Relaxed structures: MgAu5Cu4

One point defect at a time was put into MgAu5Cu4: Mg vacancy; Cu-on-Mg antisite; Cu vacancy (next to 8 Au and 6 Cu). The perfect cell has 40 atoms. Its lattice was held, and the atoms relaxed.

MgAu5Cu4 (P4/mmm), relaxed in PBEsol:
{"group": "P4/mmm", "cell": {"a": 3.177, "c": 14.627}, "sites": [["Au", "1d", 0.5, 0.5, 0.5], ["Au", "2h", 0.5, 0.5, 0.1115], ["Au", "2h", 0.5, 0.5, 0.3068], ["Cu", "2g", 0, 0, 0.2107], ["Cu", "2g", 0, 0, 0.4032], ["Mg", "1a", 0, 0, 0]]}

A neutral Mg vacancy in MgAu5Cu4 (P4/mmm), 40-atom cell, relaxed in r2SCAN:
{"group": "I4/mmm", "cell": {"a": 6.406, "c": 29.375}, "sites": [["Au", "8f", 0.25, 0.25, 0.25], ["Au", "16m", 0.2381, 0.2381, 0.0527], ["Au", "16m", 0.2454, 0.2454, 0.3482], ["Cu", "4e", 0, 0, 0.1072], ["Cu", "4e", 0, 0, 0.2001], ["Cu", "4e", 0, 0, 0.2982], ["Cu", "4e", 0, 0, 0.4005], ["Cu", "8g", 0, 0.5, 0.1032], ["Cu", "8g", 0, 0.5, 0.2008], ["Mg", "2b", 0, 0, 0.5], ["Mg", "4c", 0, 0.5, 0]]}

A neutral Mg vacancy in MgAu5Cu4 (P4/mmm), 40-atom cell, relaxed in PBEsol:
{"group": "I4/mmm", "cell": {"a": 6.354, "c": 29.254}, "sites": [["Au", "8f", 0.25, 0.25, 0.25], ["Au", "16m", 0.2367, 0.2367, 0.053], ["Au", "16m", 0.2445, 0.2445, 0.3482], ["Cu", "4e", 0, 0, 0.1078], ["Cu", "4e", 0, 0, 0.2], ["Cu", "4e", 0, 0, 0.2978], ["Cu", "4e", 0, 0, 0.4011], ["Cu", "8g", 0, 0.5, 0.1033], ["Cu", "8g", 0, 0.5, 0.2008], ["Mg", "2b", 0, 0, 0.5], ["Mg", "4c", 0, 0.5, 0]]}

A neutral Cu-on-Mg antisite in MgAu5Cu4 (P4/mmm), 40-atom cell, relaxed in r2SCAN:
{"group": "I4/mmm", "cell": {"a": 6.406, "c": 29.375}, "sites": [["Au", "8f", 0.25, 0.25, 0.25], ["Au", "16m", 0.2427, 0.2427, 0.0539], ["Au", "16m", 0.2459, 0.2459, 0.3476], ["Cu", "2a", 0, 0, 0], ["Cu", "4e", 0, 0, 0.107], ["Cu", "4e", 0, 0, 0.2002], ["Cu", "4e", 0, 0, 0.2978], ["Cu", "4e", 0, 0, 0.3996], ["Cu", "8g", 0, 0.5, 0.1043], ["Cu", "8g", 0, 0.5, 0.2011], ["Mg", "2b", 0, 0, 0.5], ["Mg", "4c", 0, 0.5, 0]]}

A neutral Cu-on-Mg antisite in MgAu5Cu4 (P4/mmm), 40-atom cell, relaxed in PBEsol:
{"group": "I4/mmm", "cell": {"a": 6.354, "c": 29.254}, "sites": [["Au", "8f", 0.25, 0.25, 0.25], ["Au", "16m", 0.2419, 0.2419, 0.0543], ["Au", "16m", 0.2454, 0.2454, 0.3474], ["Cu", "2a", 0, 0, 0], ["Cu", "4e", 0, 0, 0.1075], ["Cu", "4e", 0, 0, 0.2002], ["Cu", "4e", 0, 0, 0.2975], ["Cu", "4e", 0, 0, 0.3997], ["Cu", "8g", 0, 0.5, 0.1044], ["Cu", "8g", 0, 0.5, 0.2012], ["Mg", "2b", 0, 0, 0.5], ["Mg", "4c", 0, 0.5, 0]]}

A neutral Cu vacancy (next to 8 Au and 6 Cu) in MgAu5Cu4 (P4/mmm), 40-atom cell, relaxed in r2SCAN:
{"group": "I4mm", "cell": {"a": 6.406, "c": 29.375}, "sites": [["Au", "8c", 0.2412, 0.2412, 0.1543], ["Au", "8c", 0.2427, 0.2427, 0.249], ["Au", "8c", 0.2459, 0.2459, 0.5562], ["Au", "8c", 0.2478, 0.2478, 0.8461], ["Au", "8c", 0.2494, 0.2494, 0.9445], ["Cu", "2a", 0, 0, 0.1028], ["Cu", "2a", 0, 0, 0.3001], ["Cu", "2a", 0, 0, 0.3941], ["Cu", "2a", 0, 0, 0.6088], ["Cu", "2a", 0, 0, 0.7014], ["Cu", "2a", 0, 0, 0.7959], ["Cu", "2a", 0, 0, 0.8945], ["Cu", "4b", 0, 0.5, 0.1064], ["Cu", "4b", 0, 0.5, 0.2016], ["Cu", "4b", 0, 0.5, 0.2975], ["Cu", "4b", 0, 0.5, 0.3943], ["Mg", "2a", 0, 0, 0.0011], ["Mg", "2a", 0, 0, 0.4994], ["Mg", "4b", 0, 0.5, 0.0004]]}

A neutral Cu vacancy (next to 8 Au and 6 Cu) in MgAu5Cu4 (P4/mmm), 40-atom cell, relaxed in PBEsol:
{"group": "I4mm", "cell": {"a": 6.354, "c": 29.254}, "sites": [["Au", "8c", 0.24, 0.24, 0.1545], ["Au", "8c", 0.2418, 0.2418, 0.249], ["Au", "8c", 0.2447, 0.2447, 0.5567], ["Au", "8c", 0.247, 0.247, 0.8458], ["Au", "8c", 0.2494, 0.2494, 0.944], ["Cu", "2a", 0, 0, 0.1025], ["Cu", "2a", 0, 0, 0.3003], ["Cu", "2a", 0, 0, 0.3936], ["Cu", "2a", 0, 0, 0.6099], ["Cu", "2a", 0, 0, 0.7015], ["Cu", "2a", 0, 0, 0.7951], ["Cu", "2a", 0, 0, 0.8945], ["Cu", "4b", 0, 0.5, 0.1066], ["Cu", "4b", 0, 0.5, 0.2017], ["Cu", "4b", 0, 0.5, 0.2974], ["Cu", "4b", 0, 0.5, 0.3941], ["Mg", "2a", 0, 0, 0.0014], ["Mg", "2a", 0, 0, 0.4991], ["Mg", "4b", 0, 0.5, 0.0004]]}
